Cs2AlF5 (P4/mmm)

The starting structure is a calculated one from the Open Quantum Materials Database.

How was it computed?
Structure relaxed by HSE06 in the program VASP. Also run on that structure: SCAN (GPAW). Relaxed separately: r2SCAN (VASP) and the machine-learned potential PET-MAD-S 1.6+D3(BJ).

Computing times, on virtual CPUs of a shared Intel Xeon server
Method | k-points | One run
HSE06 (VASP) | 3×3×4 | not given
r2SCAN (VASP) | 4×4×6 | not given
SCAN (GPAW) | 4×4×6 | 4 min on 2 CPUs
MS0 (VASP) | 4×4×6 | not given
sX-LDA (VASP) | 3×3×4 | not given
HSE06+BSE (VASP) | 3×3×6 | not given
PET-MAD-S 1.6+D3(BJ) | n/a | under 1 s on 1 CPU
One run is the wall time to compute the 8-atom cell from scratch, at fixed geometry with those k-points, plus any analysis of its bands, orbitals and charges, which differs between methods. Semilocal runs correct the energies, forces and stresses of HSE06 (VASP) and sX-LDA (VASP) for a coarse k-mesh, and a single run's time leaves them out. The time of a method with +BSE in its name includes its semilocal bands and screening, but not the run whose gap it borrows.

The HSE06 k-mesh is coarse, which can put its gap about 0.05 eV off.

Where are the atoms?
{"space_group": "P4/mmm (No. 123)", "abc_angstrom": [6.635, 6.635, 3.857], "angles": [90, 90, 90], "sites": [["F", "1b", 0, 0, 0.5], ["F", "4j", 0.191, 0.191, 0], ["Al", "1a", 0, 0, 0], ["Cs", "2e", 0, 0.5, 0.5]]}

What does the calculation predict?
Property | Method and value
Band gap (eV) | HSE06 gives 7.66, r2SCAN gives 6.63, SCAN gives 6.52
Formation energy (eV/atom) | HSE06 gives −3.371, r2SCAN gives −3.531, PET-MAD-S 1.6+D3(BJ) gives −3.549
Volume per atom (Å³) | HSE06 gives 21.22, r2SCAN gives 20.76, PET-MAD-S 1.6+D3(BJ) gives 20.37
Bulk modulus (GPa) | PET-MAD-S 1.6+D3(BJ) gives 33
Harmonic-mean electron mass (m_e) | r2SCAN gives 0.655
Harmonic-mean hole mass (m_e) | r2SCAN gives 4.17

In HSE06 the gap is indirect; the conduction edge is mainly Cs s, Cs d and F s. The hybrid sX-LDA in the program VASP disagrees on the harmonic-mean hole mass, giving 2.52 m_e. Local-orbital LDA in the program SIESTA disagrees on the volume per atom, giving 18.66 Å³. Excitons were added by the Bethe-Salpeter equation (HSE06+BSE, in VASP), on PBEsol bands moved rigidly to the gap of HSE06. In tests, such excitons' binding energies lay up to 35% above those of published calculations. The ions are held still. In a polar crystal their screening weakens the real binding, at times severalfold if it is well under 1 eV. The equation's k-mesh and limited bands can put its refractive index 5% off, or 10% near the absorption edge. HSE06's gap is often 1 to 3 eV too narrow in a wide-gap crystal, and about 1 eV in a thin film, which puts the excitons too low by as much, and an index up to 15% too high. In HSE06+BSE, the lowest direct exciton's binding energy is 1.47 eV and the mean refractive index at 589 nm is 1.52. The binding energy counts from the smallest direct gap, and that exciton is dark or weak.

What is known of its stability?
At 0 K, PBEsol in the program VASP finds no imaginary vibration at the zone centre.